Relaxed structures: Ta5WMn4

Hydrostatic pressure was applied to Ta5WMn4. The atoms and the lattice relaxed at each pressure.

Ta5WMn4 (P4/mmm), relaxed in PBEsol (GPAW):
{"group": "P4/mmm", "cell": {"a": 3.066, "c": 15.434}, "sites": [["Mn", "2h", 0.5, 0.5, 0.0977], ["Mn", "2h", 0.5, 0.5, 0.2929], ["Ta", "1a", 0, 0, 0], ["Ta", "2g", 0, 0, 0.1952], ["Ta", "2g", 0, 0, 0.3913], ["W", "1d", 0.5, 0.5, 0.5]]}

Ta5WMn4 (P4/mmm), relaxed in r2SCAN+rVV10 (our DFT code):
{"group": "P4/mmm", "cell": {"a": 3.072, "c": 15.463}, "sites": [["Mn", "2h", 0.5, 0.5, 0.0976], ["Mn", "2h", 0.5, 0.5, 0.2928], ["Ta", "1a", 0, 0, 0], ["Ta", "2g", 0, 0, 0.1952], ["Ta", "2g", 0, 0, 0.3912], ["W", "1d", 0.5, 0.5, 0.5]]}

Ta5WMn4 (P4/mmm), relaxed in HSE06 (our DFT code):
{"group": "P4/mmm", "cell": {"a": 3.081, "c": 15.507}, "sites": [["Mn", "2h", 0.5, 0.5, 0.0975], ["Mn", "2h", 0.5, 0.5, 0.2924], ["Ta", "1a", 0, 0, 0], ["Ta", "2g", 0, 0, 0.1956], ["Ta", "2g", 0, 0, 0.3913], ["W", "1d", 0.5, 0.5, 0.5]]}

Ta5WMn4 (P4/mmm), relaxed in HISS (our DFT code):
{"group": "P4/mmm", "cell": {"a": 3.079, "c": 15.517}, "sites": [["Mn", "2h", 0.5, 0.5, 0.0975], ["Mn", "2h", 0.5, 0.5, 0.2924], ["Ta", "1a", 0, 0, 0], ["Ta", "2g", 0, 0, 0.1955], ["Ta", "2g", 0, 0, 0.3909], ["W", "1d", 0.5, 0.5, 0.5]]}

Ta5WMn4 (P4/mmm), at 3 GPa, relaxed in r2SCAN (our DFT code):
{"group": "P4/mmm", "cell": {"a": 3.069, "c": 15.447}, "sites": [["Mn", "2h", 0.5, 0.5, 0.0976], ["Mn", "2h", 0.5, 0.5, 0.2927], ["Ta", "1a", 0, 0, 0], ["Ta", "2g", 0, 0, 0.1952], ["Ta", "2g", 0, 0, 0.3912], ["W", "1d", 0.5, 0.5, 0.5]]}

Ta5WMn4 (P4/mmm), at 3 GPa, relaxed in PBEsol (GPAW):
{"group": "P4/mmm", "cell": {"a": 3.055, "c": 15.378}, "sites": [["Mn", "2h", 0.5, 0.5, 0.0977], ["Mn", "2h", 0.5, 0.5, 0.2928], ["Ta", "1a", 0, 0, 0], ["Ta", "2g", 0, 0, 0.1951], ["Ta", "2g", 0, 0, 0.3912], ["W", "1d", 0.5, 0.5, 0.5]]}

Ta5WMn4 (P4/mmm), at 3 GPa, relaxed in r2SCAN+rVV10 (our DFT code):
{"group": "P4/mmm", "cell": {"a": 3.061, "c": 15.405}, "sites": [["Mn", "2h", 0.5, 0.5, 0.0976], ["Mn", "2h", 0.5, 0.5, 0.2928], ["Ta", "1a", 0, 0, 0], ["Ta", "2g", 0, 0, 0.1952], ["Ta", "2g", 0, 0, 0.3911], ["W", "1d", 0.5, 0.5, 0.5]]}

Ta5WMn4 (P4/mmm), at 3 GPa, relaxed in HSE06 (our DFT code):
{"group": "P4/mmm", "cell": {"a": 3.069, "c": 15.445}, "sites": [["Mn", "2h", 0.5, 0.5, 0.0975], ["Mn", "2h", 0.5, 0.5, 0.2924], ["Ta", "1a", 0, 0, 0], ["Ta", "2g", 0, 0, 0.1956], ["Ta", "2g", 0, 0, 0.3913], ["W", "1d", 0.5, 0.5, 0.5]]}

Ta5WMn4 (P4/mmm), at 3 GPa, relaxed in HISS (our DFT code):
{"group": "P4/mmm", "cell": {"a": 3.068, "c": 15.459}, "sites": [["Mn", "2h", 0.5, 0.5, 0.0975], ["Mn", "2h", 0.5, 0.5, 0.2924], ["Ta", "1a", 0, 0, 0], ["Ta", "2g", 0, 0, 0.1955], ["Ta", "2g", 0, 0, 0.3908], ["W", "1d", 0.5, 0.5, 0.5]]}

Ta5WMn4 (P4/mmm), at 6 GPa, relaxed in r2SCAN (our DFT code):
{"group": "P4/mmm", "cell": {"a": 3.057, "c": 15.389}, "sites": [["Mn", "2h", 0.5, 0.5, 0.0976], ["Mn", "2h", 0.5, 0.5, 0.2927], ["Ta", "1a", 0, 0, 0], ["Ta", "2g", 0, 0, 0.1952], ["Ta", "2g", 0, 0, 0.3911], ["W", "1d", 0.5, 0.5, 0.5]]}

Ta5WMn4 (P4/mmm), at 6 GPa, relaxed in PBEsol (GPAW):
{"group": "P4/mmm", "cell": {"a": 3.043, "c": 15.324}, "sites": [["Mn", "2h", 0.5, 0.5, 0.0977], ["Mn", "2h", 0.5, 0.5, 0.2928], ["Ta", "1a", 0, 0, 0], ["Ta", "2g", 0, 0, 0.1951], ["Ta", "2g", 0, 0, 0.3911], ["W", "1d", 0.5, 0.5, 0.5]]}

Ta5WMn4 (P4/mmm), at 6 GPa, relaxed in r2SCAN+rVV10 (our DFT code):
{"group": "P4/mmm", "cell": {"a": 3.05, "c": 15.349}, "sites": [["Mn", "2h", 0.5, 0.5, 0.0976], ["Mn", "2h", 0.5, 0.5, 0.2927], ["Ta", "1a", 0, 0, 0], ["Ta", "2g", 0, 0, 0.1951], ["Ta", "2g", 0, 0, 0.391], ["W", "1d", 0.5, 0.5, 0.5]]}

Ta5WMn4 (P4/mmm), at 6 GPa, relaxed in HSE06 (our DFT code):
{"group": "P4/mmm", "cell": {"a": 3.058, "c": 15.386}, "sites": [["Mn", "2h", 0.5, 0.5, 0.0975], ["Mn", "2h", 0.5, 0.5, 0.2923], ["Ta", "1a", 0, 0, 0], ["Ta", "2g", 0, 0, 0.1956], ["Ta", "2g", 0, 0, 0.3912], ["W", "1d", 0.5, 0.5, 0.5]]}

Ta5WMn4 (P4/mmm), at 6 GPa, relaxed in HISS (our DFT code):
{"group": "P4/mmm", "cell": {"a": 3.057, "c": 15.404}, "sites": [["Mn", "2h", 0.5, 0.5, 0.0974], ["Mn", "2h", 0.5, 0.5, 0.2923], ["Ta", "1a", 0, 0, 0], ["Ta", "2g", 0, 0, 0.1954], ["Ta", "2g", 0, 0, 0.3908], ["W", "1d", 0.5, 0.5, 0.5]]}

Ta5WMn4 (P4/mmm), at 12 GPa, relaxed in r2SCAN (our DFT code):
{"group": "P4/mmm", "cell": {"a": 3.036, "c": 15.282}, "sites": [["Mn", "2h", 0.5, 0.5, 0.0975], ["Mn", "2h", 0.5, 0.5, 0.2926], ["Ta", "1a", 0, 0, 0], ["Ta", "2g", 0, 0, 0.1951], ["Ta", "2g", 0, 0, 0.3909], ["W", "1d", 0.5, 0.5, 0.5]]}

Ta5WMn4 (P4/mmm), at 12 GPa, relaxed in PBEsol (GPAW):
{"group": "P4/mmm", "cell": {"a": 3.022, "c": 15.223}, "sites": [["Mn", "2h", 0.5, 0.5, 0.0976], ["Mn", "2h", 0.5, 0.5, 0.2927], ["Ta", "1a", 0, 0, 0], ["Ta", "2g", 0, 0, 0.195], ["Ta", "2g", 0, 0, 0.391], ["W", "1d", 0.5, 0.5, 0.5]]}

Ta5WMn4 (P4/mmm), at 12 GPa, relaxed in r2SCAN+rVV10 (our DFT code):
{"group": "P4/mmm", "cell": {"a": 3.029, "c": 15.245}, "sites": [["Mn", "2h", 0.5, 0.5, 0.0976], ["Mn", "2h", 0.5, 0.5, 0.2927], ["Ta", "1a", 0, 0, 0], ["Ta", "2g", 0, 0, 0.1951], ["Ta", "2g", 0, 0, 0.3909], ["W", "1d", 0.5, 0.5, 0.5]]}

Ta5WMn4 (P4/mmm), at 12 GPa, relaxed in HSE06 (our DFT code):
{"group": "P4/mmm", "cell": {"a": 3.037, "c": 15.277}, "sites": [["Mn", "2h", 0.5, 0.5, 0.0974], ["Mn", "2h", 0.5, 0.5, 0.2923], ["Ta", "1a", 0, 0, 0], ["Ta", "2g", 0, 0, 0.1955], ["Ta", "2g", 0, 0, 0.3912], ["W", "1d", 0.5, 0.5, 0.5]]}

Ta5WMn4 (P4/mmm), at 12 GPa, relaxed in HISS (our DFT code):
{"group": "P4/mmm", "cell": {"a": 3.036, "c": 15.3}, "sites": [["Mn", "2h", 0.5, 0.5, 0.0974], ["Mn", "2h", 0.5, 0.5, 0.2923], ["Ta", "1a", 0, 0, 0], ["Ta", "2g", 0, 0, 0.1954], ["Ta", "2g", 0, 0, 0.3907], ["W", "1d", 0.5, 0.5, 0.5]]}
